Relaxed structures: KMgSbCl6

The amount of Ge in KMgSbCl6 was varied, by putting it in place of one Sb atom in cells of 54 and 36 atoms. In each cell the atoms and the lattice relaxed.

KMgSbCl6 (P312), relaxed in r2SCAN+rVV10:
{"group": "P312", "cell": {"a": 6.708, "c": 6.605}, "sites": [["Cl", "6l", 0.0176, 0.3778, 0.2778], ["K", "1a", 0, 0, 0], ["Mg", "1d", "1/3", "2/3", 0.5], ["Sb", "1f", "2/3", "1/3", 0.5]]}

KMgSbCl6 (P312), relaxed in HSEsol:
{"group": "P312", "cell": {"a": 6.668, "c": 6.836}, "sites": [["Cl", "6l", 0.0167, 0.3757, 0.2875], ["K", "1a", 0, 0, 0], ["Mg", "1d", "1/3", "2/3", 0.5], ["Sb", "1f", "2/3", "1/3", 0.5]]}

Ge substituting for Sb in KMgSbCl6 (P312), 16.7% Ge, spin-polarized, relaxed in HSE06:
{"group": "R32", "cell": {"a": 11.604, "c": 41.755}, "sites": [["Cl", "18f", 0.077, 0.8601, 0.369], ["Cl", "18f", 0.086, 0.8835, 0.0334], ["Cl", "18f", 0.0879, 0.8689, 0.5352], ["Cl", "18f", 0.0891, 0.8693, 0.8686], ["Cl", "18f", 0.0893, 0.8702, 0.2016], ["Cl", "18f", 0.0925, 0.8707, 0.7013], ["Ge", "3a", 0, 0, 0], ["K", "18f", 0.0013, 0.3363, 0.2507], ["Mg", "9d", 0, 0.6765, 0], ["Mg", "9e", 0, 0.6661, 0.5], ["Sb", "3b", 0, 0, 0.5], ["Sb", "6c", 0, 0, 0.1665], ["Sb", "6c", 0, 0, 0.3336]]}

Ge substituting for Sb in KMgSbCl6 (P312), 16.7% Ge, spin-polarized, relaxed in PBEsol:
{"group": "R32", "cell": {"a": 11.5, "c": 41.095}, "sites": [["Cl", "18f", 0.0773, 0.8591, 0.8698], ["Cl", "18f", 0.0866, 0.8831, 0.5341], ["Cl", "18f", 0.0888, 0.8688, 0.0358], ["Cl", "18f", 0.09, 0.8698, 0.7023], ["Cl", "18f", 0.09, 0.8696, 0.3692], ["Cl", "18f", 0.0933, 0.8713, 0.2018], ["Ge", "3b", 0, 0, 0.5], ["K", "18f", 0.0016, 0.3314, 0.084], ["Mg", "9d", 0, 0.6659, 0], ["Mg", "9e", 0, 0.6763, 0.5], ["Sb", "3a", 0, 0, 0], ["Sb", "6c", 0, 0, 0.1663], ["Sb", "6c", 0, 0, 0.3334]]}

Ge substituting for Sb in KMgSbCl6 (P312), 16.7% Ge, spin-polarized, relaxed in r2SCAN:
{"group": "R32", "cell": {"a": 11.569, "c": 41.058}, "sites": [["Cl", "18f", 0.0775, 0.8591, 0.8699], ["Cl", "18f", 0.0865, 0.8833, 0.5342], ["Cl", "18f", 0.0885, 0.8686, 0.0359], ["Cl", "18f", 0.0905, 0.8693, 0.3694], ["Cl", "18f", 0.0906, 0.8706, 0.7022], ["Cl", "18f", 0.0937, 0.8714, 0.2019], ["Ge", "3b", 0, 0, 0.5], ["K", "18f", 0.0017, 0.3312, 0.0841], ["Mg", "9d", 0, 0.6658, 0], ["Mg", "9e", 0, 0.6766, 0.5], ["Sb", "3a", 0, 0, 0], ["Sb", "6c", 0, 0, 0.1663], ["Sb", "6c", 0, 0, 0.3336]]}

Ge substituting for Sb in KMgSbCl6 (P312), 16.7% Ge, spin-polarized, relaxed in r2SCAN+rVV10:
{"group": "R32", "cell": {"a": 11.533, "c": 39.775}, "sites": [["Cl", "18f", 0.0759, 0.8582, 0.8711], ["Cl", "18f", 0.0861, 0.8831, 0.5353], ["Cl", "18f", 0.0872, 0.8676, 0.0371], ["Cl", "18f", 0.0899, 0.8704, 0.7033], ["Cl", "18f", 0.09, 0.8687, 0.3707], ["Cl", "18f", 0.0926, 0.8706, 0.2032], ["Ge", "3b", 0, 0, 0.5], ["K", "18f", 0.0013, 0.3297, 0.0842], ["Mg", "9d", 0, 0.6654, 0], ["Mg", "9e", 0, 0.6767, 0.5], ["Sb", "3a", 0, 0, 0], ["Sb", "6c", 0, 0, 0.1664], ["Sb", "6c", 0, 0, 0.3339]]}

Ge substituting for Sb in KMgSbCl6 (P312), 16.7% Ge, spin-polarized, relaxed in HSEsol:
{"group": "R32", "cell": {"a": 11.465, "c": 41.125}, "sites": [["Cl", "18f", 0.0776, 0.8598, 0.8694], ["Cl", "18f", 0.0871, 0.8843, 0.5337], ["Cl", "18f", 0.0891, 0.8692, 0.0355], ["Cl", "18f", 0.0904, 0.8699, 0.3689], ["Cl", "18f", 0.0905, 0.8702, 0.702], ["Cl", "18f", 0.0938, 0.8712, 0.2016], ["Ge", "3b", 0, 0, 0.5], ["K", "18f", 0.0017, 0.3367, 0.7507], ["Mg", "9d", 0, 0.666, 0], ["Mg", "9e", 0, 0.6768, 0.5], ["Sb", "3a", 0, 0, 0], ["Sb", "6c", 0, 0, 0.1664], ["Sb", "6c", 0, 0, 0.3334]]}

Ge substituting for Sb in KMgSbCl6 (P312), 25% Ge, spin-polarized, relaxed in HSE06:
36
Lattice="3.3425 -5.7812 -6.9663 -6.678 0.0041 -6.9663 6.6745 11.5606 -0.0036" pbc="T T T"
Cl -1.16 -2.189 -11.858
Cl 2.027 3.711 -11.904
Sb 3.339 1.929 -10.452
Mg -0.025 3.871 -10.452
Ge 0.009 -3.855 -10.45
Mg -3.22 -1.991 -10.45
Cl 1.17 -2.161 -9.075
Cl -2.019 -3.676 -9.042
Cl 4.151 -0.156 -8.987
Cl -2.405 -0.101 -9.007
Cl 1.14 2.175 -9
Cl -2.062 3.71 -9.002
Cl 4.638 3.721 -8.969
Cl 0.861 5.704 -8.972
Cl 7.549 5.871 -9.04
Cl 1.42 9.435 -8.952
K 0.03 -0.003 -6.96
K 6.645 -0.006 -6.986
K 3.325 5.815 -6.951
K 0.015 11.542 -6.977
Cl 2.557 -0.166 -4.985
Cl 5.508 2.183 -4.966
Cl 1.937 3.617 -5.005
Cl -0.906 5.689 -4.968
Cl 2.208 8.05 -4.95
Cl 2.228 -3.647 -4.926
Cl -4.221 0.073 -4.858
Cl -1.313 2.093 -4.897
Cl 5.774 5.711 -4.935
Cl 5.386 9.561 -4.916
Sb 3.316 1.895 -3.505
Mg -0.095 3.797 -3.511
Sb 6.692 7.743 -3.466
Mg 3.34 9.746 -3.46
Cl 1.088 2.117 -2.055
Cl 4.512 8.077 -1.966

Ge substituting for Sb in KMgSbCl6 (P312), 25% Ge, spin-polarized, relaxed in PBEsol:
36
Lattice="3.3125 -5.7292 -6.8564 -6.6178 0.0041 -6.8564 6.6138 11.4554 -0.0029" pbc="T T T"
Cl -1.149 -2.157 -11.696
Cl 2.005 3.689 -11.743
Ge 0.009 -3.821 -10.285
Mg -3.194 -1.972 -10.285
Sb 3.31 1.91 -10.286
Mg -0.025 3.835 -10.286
Cl -2.011 -3.65 -8.874
Cl 1.162 -2.129 -8.909
Cl 7.494 5.811 -8.871
Cl 4.119 -0.159 -8.82
Cl -2.373 -0.103 -8.836
Cl 1.117 2.151 -8.83
Cl -2.048 3.686 -8.834
Cl 4.597 3.693 -8.797
Cl 0.856 5.643 -8.802
Cl 1.413 9.358 -8.782
K 6.581 0.001 -6.875
K 0.018 11.427 -6.868
K 0.039 -0.001 -6.849
K 3.286 5.76 -6.842
Cl 1.918 3.593 -4.953
Cl 2.216 -3.622 -4.877
Cl 2.529 -0.175 -4.934
Cl 5.468 2.164 -4.915
Cl -0.903 5.633 -4.92
Cl 5.711 5.659 -4.883
Cl 2.194 7.973 -4.897
Cl 5.334 9.478 -4.866
Cl -4.193 0.064 -4.804
Cl -1.289 2.066 -4.846
Mg -0.093 3.763 -3.458
Sb 3.286 1.879 -3.446
Sb 6.63 7.671 -3.414
Mg 3.31 9.656 -3.402
Cl 1.073 2.098 -1.994
Cl 4.462 8 -1.907

Ge substituting for Sb in KMgSbCl6 (P312), 25% Ge, spin-polarized, relaxed in r2SCAN:
36
Lattice="3.3335 -5.7626 -6.8489 -6.6573 0.0056 -6.8489 6.6529 11.5231 -0.005" pbc="T T T"
Cl -1.153 -2.171 -11.689
Cl 2.018 3.715 -11.732
Ge 0.011 -3.843 -10.274
Mg -3.206 -1.985 -10.274
Sb 3.328 1.924 -10.276
Mg -0.027 3.861 -10.276
Cl -2.019 -3.671 -8.859
Cl 1.168 -2.139 -8.898
Cl 7.539 5.849 -8.856
Cl 4.145 -0.162 -8.809
Cl -2.379 -0.102 -8.827
Cl 1.122 2.163 -8.821
Cl -2.061 3.712 -8.821
Cl 4.622 3.722 -8.784
Cl 0.864 5.68 -8.791
Cl 1.424 9.415 -8.771
K 6.617 0.002 -6.87
K 0.019 11.491 -6.863
K 0.046 0 -6.841
K 3.304 5.799 -6.834
Cl 1.93 3.615 -4.956
Cl 2.234 -3.649 -4.872
Cl -1.285 -1.98 -4.857
Cl 2.546 -0.178 -4.932
Cl 5.5 2.175 -4.913
Cl -0.915 5.668 -4.919
Cl 5.743 5.692 -4.883
Cl 2.21 8.022 -4.895
Cl -4.219 0.066 -4.801
Cl -1.299 2.078 -4.848
Mg -0.096 3.784 -3.459
Sb 3.306 1.889 -3.443
Sb 6.671 7.718 -3.412
Mg 3.329 9.716 -3.396
Cl 1.074 2.105 -1.993
Cl 4.488 8.046 -1.899

Ge substituting for Sb in KMgSbCl6 (P312), 25% Ge, spin-polarized, relaxed in r2SCAN+rVV10:
36
Lattice="3.3255 -5.7429 -6.6402 -6.6363 0.0085 -6.6402 6.6285 11.4808 -0.0065" pbc="T T T"
Cl -1.148 -2.169 -11.378
Cl 2.001 3.699 -11.418
Ge 0.013 -3.829 -9.961
Mg -3.19 -1.979 -9.961
Sb 3.315 1.919 -9.964
Mg -0.032 3.851 -9.964
Cl 1.17 -2.129 -8.593
Cl -2.004 -3.653 -8.544
Cl 4.12 -0.163 -8.501
Cl -2.374 -0.101 -8.512
Cl 1.117 2.167 -8.511
Cl -2.052 3.691 -8.505
Cl 4.613 3.697 -8.463
Cl 0.841 5.661 -8.477
Cl 7.511 5.829 -8.54
Cl 1.434 9.37 -8.457
K 6.587 0.009 -6.665
K 0.021 11.433 -6.661
K 0.065 0.006 -6.628
K 3.279 5.783 -6.624
Cl 1.917 3.592 -4.86
Cl 2.227 -3.633 -4.77
Cl -1.294 -1.98 -4.753
Cl 2.558 -0.186 -4.831
Cl 5.474 2.182 -4.812
Cl -0.901 5.649 -4.826
Cl 5.733 5.672 -4.783
Cl 2.196 8.006 -4.788
Cl -4.206 0.063 -4.689
Cl -1.298 2.073 -4.748
Mg -0.096 3.771 -3.364
Sb 3.294 1.881 -3.337
Sb 6.649 7.69 -3.312
Mg 3.316 9.682 -3.284
Cl 1.07 2.113 -1.888
Cl 4.478 8.027 -1.789

Ge substituting for Sb in KMgSbCl6 (P312), 25% Ge, spin-polarized, relaxed in HSEsol:
36
Lattice="3.3023 -5.7098 -6.8606 -6.596 0.0049 -6.8606 6.5925 11.4185 -0.0048" pbc="T T T"
Cl -1.136 -2.152 -11.69
Cl 2.005 3.676 -11.737
Ge 0.009 -3.807 -10.292
Mg -3.177 -1.968 -10.292
Sb 3.3 1.905 -10.294
Mg -0.025 3.825 -10.294
Cl -1.997 -3.643 -8.893
Cl 1.148 -2.122 -8.93
Cl -2.358 -0.1 -8.859
Cl 1.118 2.141 -8.851
Cl -2.041 3.676 -8.852
Cl 7.47 5.804 -8.891
Cl 4.108 -0.161 -8.837
Cl 4.577 3.689 -8.819
Cl 0.86 5.632 -8.823
Cl 1.407 9.329 -8.803
K 0.039 0 -6.854
K 6.56 -0.002 -6.882
K 0.017 11.392 -6.873
K 3.279 5.745 -6.846
Cl 2.211 -3.616 -4.864
Cl 2.52 -0.172 -4.925
Cl 5.448 2.15 -4.905
Cl 1.912 3.581 -4.947
Cl -0.909 5.618 -4.908
Cl 5.691 5.64 -4.876
Cl 2.191 7.948 -4.891
Cl 5.324 9.46 -4.855
Cl -4.183 0.074 -4.792
Cl -1.293 2.054 -4.836
Sb 3.275 1.872 -3.45
Mg -0.096 3.749 -3.461
Sb 6.61 7.649 -3.416
Mg 3.299 9.63 -3.406
Cl 1.063 2.08 -2.012
Cl 4.449 7.974 -1.92
